Relaxed structures: LuNiSb

In LuNiSb, every Sb atom was replaced by P or Bi. Each began in the structure of LuNiSb, and the atoms and the lattice relaxed within its symmetry.

LuNiSb (F-43m), relaxed in PBE+U (VASP):
{"group": "F-43m", "cell": {"a": 6.232}, "sites": [["Lu", "4b", 0, 0, 0.5], ["Ni", "4c", 0.25, 0.25, 0.25], ["Sb", "4a", 0, 0, 0]]}

LuNiP (F-43m), relaxed in PBE+U (VASP):
{"group": "F-43m", "cell": {"a": 5.821}, "sites": [["Lu", "4b", 0, 0, 0.5], ["Ni", "4c", 0.25, 0.25, 0.25], ["P", "4a", 0, 0, 0]]}

LuNiP (F-43m), relaxed in r2SCAN (VASP):
{"group": "F-43m", "cell": {"a": 5.833}, "sites": [["Lu", "4b", 0, 0, 0.5], ["Ni", "4c", 0.25, 0.25, 0.25], ["P", "4a", 0, 0, 0]]}

LuNiP (F-43m), relaxed in PBE (CP2K):
{"group": "F-43m", "cell": {"a": 5.873}, "sites": [["Lu", "4b", 0, 0, 0.5], ["Ni", "4c", 0.25, 0.25, 0.25], ["P", "4a", 0, 0, 0]]}

LuNiBi (F-43m), relaxed in PBE+U (VASP):
{"group": "F-43m", "cell": {"a": 6.367}, "sites": [["Bi", "4a", 0, 0, 0], ["Lu", "4b", 0, 0, 0.5], ["Ni", "4c", 0.25, 0.25, 0.25]]}

LuNiBi (F-43m), held on the lattice of LuNiSb, spin-polarized, relaxed in PBEsol (GPAW):
{"group": "F-43m", "cell": {"a": 6.174}, "sites": [["Bi", "4a", 0, 0, 0], ["Lu", "4b", 0, 0, 0.5], ["Ni", "4c", 0.25, 0.25, 0.25]]}

LuNiBi (F-43m), held on the lattice of LuNiSb, spin-polarized, relaxed in PBE+U (VASP):
{"group": "F-43m", "cell": {"a": 6.232}, "sites": [["Bi", "4a", 0, 0, 0], ["Lu", "4b", 0, 0, 0.5], ["Ni", "4c", 0.25, 0.25, 0.25]]}

LuNiBi (F-43m), held on the lattice of LuNiSb, spin-polarized, relaxed in r2SCAN (VASP):
{"group": "F-43m", "cell": {"a": 6.234}, "sites": [["Bi", "4a", 0, 0, 0], ["Lu", "4b", 0, 0, 0.5], ["Ni", "4c", 0.25, 0.25, 0.25]]}

LuNiBi (F-43m), held on the lattice of LuNiSb, spin-polarized, relaxed in PBE (CP2K):
{"group": "F-43m", "cell": {"a": 6.295}, "sites": [["Bi", "4a", 0, 0, 0], ["Lu", "4b", 0, 0, 0.5], ["Ni", "4c", 0.25, 0.25, 0.25]]}
